Relaxed structures: Mg4ZnSe5

In Mg4ZnSe5, every Se atom was replaced by S or Te. Each began in the structure of Mg4ZnSe5, and the atoms and the lattice relaxed within its symmetry.

Mg4ZnSe5 (R-3m), relaxed in WC (Quantum ESPRESSO):
{"group": "R-3m", "cell": {"a": 3.836, "c": 46.97}, "sites": [["Mg", "6c", 0, 0, 0.2003], ["Mg", "6c", 0, 0, 0.3991], ["Se", "3b", 0, 0, 0.5], ["Se", "6c", 0, 0, 0.0993], ["Se", "6c", 0, 0, 0.3019], ["Zn", "3a", 0, 0, 0]]}

Mg4ZnSe5 (R-3m), relaxed in N12 (VASP):
{"group": "R-3m", "cell": {"a": 3.812, "c": 46.663}, "sites": [["Mg", "6c", 0, 0, 0.2002], ["Mg", "6c", 0, 0, 0.3993], ["Se", "3b", 0, 0, 0.5], ["Se", "6c", 0, 0, 0.0995], ["Se", "6c", 0, 0, 0.3015], ["Zn", "3a", 0, 0, 0]]}

Mg4ZnSe5 (R-3m), relaxed in r2SCAN+D4 (VASP):
{"group": "R-3m", "cell": {"a": 3.83, "c": 46.871}, "sites": [["Mg", "6c", 0, 0, 0.2003], ["Mg", "6c", 0, 0, 0.3993], ["Se", "3b", 0, 0, 0.5], ["Se", "6c", 0, 0, 0.0995], ["Se", "6c", 0, 0, 0.3014], ["Zn", "3a", 0, 0, 0]]}

Mg4ZnSe5 (R-3m), relaxed in vdW-DF (SIESTA):
{"group": "R-3m", "cell": {"a": 3.95, "c": 48.308}, "sites": [["Mg", "6c", 0, 0, 0.2001], ["Mg", "6c", 0, 0, 0.3996], ["Se", "3b", 0, 0, 0.5], ["Se", "6c", 0, 0, 0.0998], ["Se", "6c", 0, 0, 0.3008], ["Zn", "3a", 0, 0, 0]]}

Mg4ZnS5 (R-3m), relaxed in PBEsol (VASP):
{"group": "R-3m", "cell": {"a": 3.641, "c": 44.539}, "sites": [["Mg", "6c", 0, 0, 0.2003], ["Mg", "6c", 0, 0, 0.3991], ["S", "3b", 0, 0, 0.5], ["S", "6c", 0, 0, 0.0994], ["S", "6c", 0, 0, 0.3017], ["Zn", "3a", 0, 0, 0]]}

Mg4ZnS5 (R-3m), relaxed in r2SCAN+D4 (VASP):
{"group": "R-3m", "cell": {"a": 3.641, "c": 44.549}, "sites": [["Mg", "6c", 0, 0, 0.2003], ["Mg", "6c", 0, 0, 0.3993], ["S", "3b", 0, 0, 0.5], ["S", "6c", 0, 0, 0.0995], ["S", "6c", 0, 0, 0.3013], ["Zn", "3a", 0, 0, 0]]}

Mg4ZnTe5 (R-3m), unstable to distortion according to a learned potential, relaxed in PBEsol (VASP):
{"group": "R-3m", "cell": {"a": 4.137, "c": 50.956}, "sites": [["Mg", "6c", 0, 0, 0.2003], ["Mg", "6c", 0, 0, 0.3991], ["Te", "3b", 0, 0, 0.5], ["Te", "6c", 0, 0, 0.0993], ["Te", "6c", 0, 0, 0.3021], ["Zn", "3a", 0, 0, 0]]}

Mg4ZnTe5 (R-3m), unstable to distortion according to a learned potential, relaxed in WC (Quantum ESPRESSO):
{"group": "R-3m", "cell": {"a": 4.147, "c": 51.072}, "sites": [["Mg", "6c", 0, 0, 0.2004], ["Mg", "6c", 0, 0, 0.399], ["Te", "3b", 0, 0, 0.5], ["Te", "6c", 0, 0, 0.0993], ["Te", "6c", 0, 0, 0.3022], ["Zn", "3a", 0, 0, 0]]}

Mg4ZnTe5 (R-3m), unstable to distortion according to a learned potential, relaxed in N12 (VASP):
{"group": "R-3m", "cell": {"a": 4.123, "c": 50.736}, "sites": [["Mg", "6c", 0, 0, 0.2003], ["Mg", "6c", 0, 0, 0.3991], ["Te", "3b", 0, 0, 0.5], ["Te", "6c", 0, 0, 0.0994], ["Te", "6c", 0, 0, 0.3019], ["Zn", "3a", 0, 0, 0]]}

Mg4ZnTe5 (R-3m), unstable to distortion according to a learned potential, relaxed in r2SCAN+D4 (VASP):
{"group": "R-3m", "cell": {"a": 4.155, "c": 50.965}, "sites": [["Mg", "6c", 0, 0, 0.2003], ["Mg", "6c", 0, 0, 0.3992], ["Te", "3b", 0, 0, 0.5], ["Te", "6c", 0, 0, 0.0994], ["Te", "6c", 0, 0, 0.3017], ["Zn", "3a", 0, 0, 0]]}

Mg4ZnTe5 (R-3m), unstable to distortion according to a learned potential, relaxed in vdW-DF (SIESTA):
{"group": "R-3m", "cell": {"a": 4.284, "c": 52.555}, "sites": [["Mg", "6c", 0, 0, 0.2002], ["Mg", "6c", 0, 0, 0.3995], ["Te", "3b", 0, 0, 0.5], ["Te", "6c", 0, 0, 0.0997], ["Te", "6c", 0, 0, 0.301], ["Zn", "3a", 0, 0, 0]]}

Mg4ZnS5 (R-3m), held on the lattice of Mg4ZnSe5, relaxed in r2SCAN (VASP):
{"group": "R-3m", "cell": {"a": 3.845, "c": 47.06}, "sites": [["Mg", "6c", 0, 0, 0.2003], ["Mg", "6c", 0, 0, 0.3992], ["S", "3b", 0, 0, 0.5], ["S", "6c", 0, 0, 0.0994], ["S", "6c", 0, 0, 0.3014], ["Zn", "3a", 0, 0, 0]]}

Mg4ZnS5 (R-3m), held on the lattice of Mg4ZnSe5, relaxed in PBEsol (VASP):
{"group": "R-3m", "cell": {"a": 3.83, "c": 46.879}, "sites": [["Mg", "6c", 0, 0, 0.2004], ["Mg", "6c", 0, 0, 0.399], ["S", "3b", 0, 0, 0.5], ["S", "6c", 0, 0, 0.0993], ["S", "6c", 0, 0, 0.3019], ["Zn", "3a", 0, 0, 0]]}

Mg4ZnS5 (R-3m), held on the lattice of Mg4ZnSe5, relaxed in r2SCAN+D4 (VASP):
{"group": "R-3m", "cell": {"a": 3.83, "c": 46.871}, "sites": [["Mg", "6c", 0, 0, 0.2003], ["Mg", "6c", 0, 0, 0.3991], ["S", "3b", 0, 0, 0.5], ["S", "6c", 0, 0, 0.0994], ["S", "6c", 0, 0, 0.3014], ["Zn", "3a", 0, 0, 0]]}
